Relaxed structures: InGa7Te3Se5

One point defect at a time was put into InGa7Te3Se5: Te-on-Se antisite (site 1 of 5); Te vacancy (site 3 of 3). The perfect cell has 48 atoms. Its lattice was held, and the atoms relaxed.

InGa7Te3Se5 (P3m1), relaxed in r2SCAN+D3(BJ) (VASP):
{"group": "P3m1", "cell": {"a": 3.905, "c": 33.0}, "sites": [["Ga", "1a", 0, 0, 0.0373], ["Ga", "1a", 0, 0, 0.5481], ["Ga", "1a", 0, 0, 0.9635], ["Ga", "1b", "1/3", "2/3", 0.1999], ["Ga", "1b", "1/3", "2/3", 0.2734], ["Ga", "1c", "2/3", "1/3", 0.725], ["Ga", "1c", "2/3", "1/3", 0.7984], ["In", "1a", 0, 0, 0.4693], ["Se", "1a", 0, 0, 0.167], ["Se", "1a", 0, 0, 0.8314], ["Se", "1b", "1/3", "2/3", 0.5814], ["Se", "1c", "2/3", "1/3", 0.0702], ["Se", "1c", "2/3", "1/3", 0.9306], ["Te", "1a", 0, 0, 0.3138], ["Te", "1a", 0, 0, 0.6847], ["Te", "1b", "1/3", "2/3", 0.4208]]}

InGa7Te3Se5 (P3m1), relaxed in rev-vdW-DF2 (VASP):
{"group": "P3m1", "cell": {"a": 3.942, "c": 32.863}, "sites": [["Ga", "1a", 0, 0, 0.0381], ["Ga", "1a", 0, 0, 0.548], ["Ga", "1a", 0, 0, 0.9632], ["Ga", "1b", "1/3", "2/3", 0.7239], ["Ga", "1b", "1/3", "2/3", 0.7984], ["Ga", "1c", "2/3", "1/3", 0.2002], ["Ga", "1c", "2/3", "1/3", 0.2747], ["In", "1a", 0, 0, 0.4682], ["Se", "1a", 0, 0, 0.1664], ["Se", "1a", 0, 0, 0.8323], ["Se", "1b", "1/3", "2/3", 0.0719], ["Se", "1b", "1/3", "2/3", 0.9295], ["Se", "1c", "2/3", "1/3", 0.5823], ["Te", "1a", 0, 0, 0.316], ["Te", "1a", 0, 0, 0.6828], ["Te", "1c", "2/3", "1/3", 0.419]]}

A neutral Te-on-Se antisite (site 1 of 5) in InGa7Te3Se5 (P3m1), 48-atom cell, relaxed in r2SCAN+D3(BJ) (VASP):
{"group": "P31m", "cell": {"a": 6.763, "c": 33.0}, "sites": [["Ga", "1a", 0, 0, 0.723], ["Ga", "1a", 0, 0, 0.7965], ["Ga", "2b", "1/3", "2/3", 0.7228], ["Ga", "2b", "1/3", "2/3", 0.7962], ["Ga", "3c", 0, 0.3333, 0.5474], ["Ga", "3c", 0, 0.3366, 0.0391], ["Ga", "3c", 0, 0.3452, 0.9654], ["Ga", "3c", 0, 0.6666, 0.2015], ["Ga", "3c", 0, 0.6666, 0.2749], ["In", "3c", 0, 0.3333, 0.4686], ["Se", "1a", 0, 0, 0.0708], ["Se", "2b", "1/3", "2/3", 0.0727], ["Se", "2b", "1/3", "2/3", 0.9317], ["Se", "3c", 0, 0.3332, 0.1686], ["Se", "3c", 0, 0.3343, 0.8293], ["Se", "3c", 0, 0.6667, 0.5807], ["Te", "1a", 0, 0, 0.9269], ["Te", "3c", 0, 0.333, 0.6827], ["Te", "3c", 0, 0.3333, 0.3152], ["Te", "3c", 0, 0.6667, 0.4203]]}

A neutral Te-on-Se antisite (site 1 of 5) in InGa7Te3Se5 (P3m1), 48-atom cell, relaxed in rev-vdW-DF2 (VASP):
{"group": "P31m", "cell": {"a": 6.828, "c": 32.863}, "sites": [["Ga", "1a", 0, 0, 0.7224], ["Ga", "1a", 0, 0, 0.7969], ["Ga", "2b", "1/3", "2/3", 0.7222], ["Ga", "2b", "1/3", "2/3", 0.7966], ["Ga", "3c", 0, 0.3333, 0.5478], ["Ga", "3c", 0, 0.3372, 0.0397], ["Ga", "3c", 0, 0.3459, 0.9651], ["Ga", "3c", 0, 0.6666, 0.2009], ["Ga", "3c", 0, 0.6666, 0.2754], ["In", "3c", 0, 0.3333, 0.468], ["Se", "1a", 0, 0, 0.0721], ["Se", "2b", "1/3", "2/3", 0.0743], ["Se", "2b", "1/3", "2/3", 0.9304], ["Se", "3c", 0, 0.3331, 0.1672], ["Se", "3c", 0, 0.3344, 0.8306], ["Se", "3c", 0, 0.6666, 0.582], ["Te", "1a", 0, 0, 0.9259], ["Te", "3c", 0, 0.333, 0.6813], ["Te", "3c", 0, 0.3333, 0.3166], ["Te", "3c", 0, 0.6667, 0.4189]]}

A neutral Te vacancy (site 3 of 3) in InGa7Te3Se5 (P3m1), 48-atom cell, relaxed in r2SCAN+D3(BJ) (VASP):
{"group": "P31m", "cell": {"a": 6.763, "c": 33.0}, "sites": [["Ga", "1a", 0, 0, 0.2032], ["Ga", "1a", 0, 0, 0.2766], ["Ga", "2b", "1/3", "2/3", 0.2037], ["Ga", "2b", "1/3", "2/3", 0.2774], ["Ga", "3c", 0, 0.3331, 0.7233], ["Ga", "3c", 0, 0.3332, 0.7969], ["Ga", "3c", 0, 0.6667, 0.964], ["Ga", "3c", 0, 0.6667, 0.038], ["Ga", "3c", 0, 0.677, 0.5444], ["In", "3c", 0, 0.7303, 0.4651], ["Se", "1a", 0, 0, 0.5819], ["Se", "2b", "1/3", "2/3", 0.5757], ["Se", "3c", 0, 0.3333, 0.0711], ["Se", "3c", 0, 0.3333, 0.9311], ["Se", "3c", 0, 0.666, 0.1706], ["Se", "3c", 0, 0.6666, 0.83], ["Te", "2b", "1/3", "2/3", 0.4225], ["Te", "3c", 0, 0.6662, 0.683], ["Te", "3c", 0, 0.6683, 0.3176]]}

A neutral Te vacancy (site 3 of 3) in InGa7Te3Se5 (P3m1), 48-atom cell, relaxed in rev-vdW-DF2 (VASP):
{"group": "P31m", "cell": {"a": 6.828, "c": 32.863}, "sites": [["Ga", "1a", 0, 0, 0.2028], ["Ga", "1a", 0, 0, 0.2773], ["Ga", "2b", "1/3", "2/3", 0.2037], ["Ga", "2b", "1/3", "2/3", 0.2785], ["Ga", "3c", 0, 0.3329, 0.7224], ["Ga", "3c", 0, 0.3331, 0.797], ["Ga", "3c", 0, 0.6666, 0.9634], ["Ga", "3c", 0, 0.6667, 0.0384], ["Ga", "3c", 0, 0.6771, 0.545], ["In", "3c", 0, 0.7301, 0.4645], ["Se", "1a", 0, 0, 0.5833], ["Se", "2b", "1/3", "2/3", 0.5772], ["Se", "3c", 0, 0.3333, 0.0724], ["Se", "3c", 0, 0.3333, 0.9296], ["Se", "3c", 0, 0.6655, 0.1695], ["Se", "3c", 0, 0.6665, 0.831], ["Te", "2b", "1/3", "2/3", 0.421], ["Te", "3c", 0, 0.666, 0.6813], ["Te", "3c", 0, 0.6692, 0.3194]]}
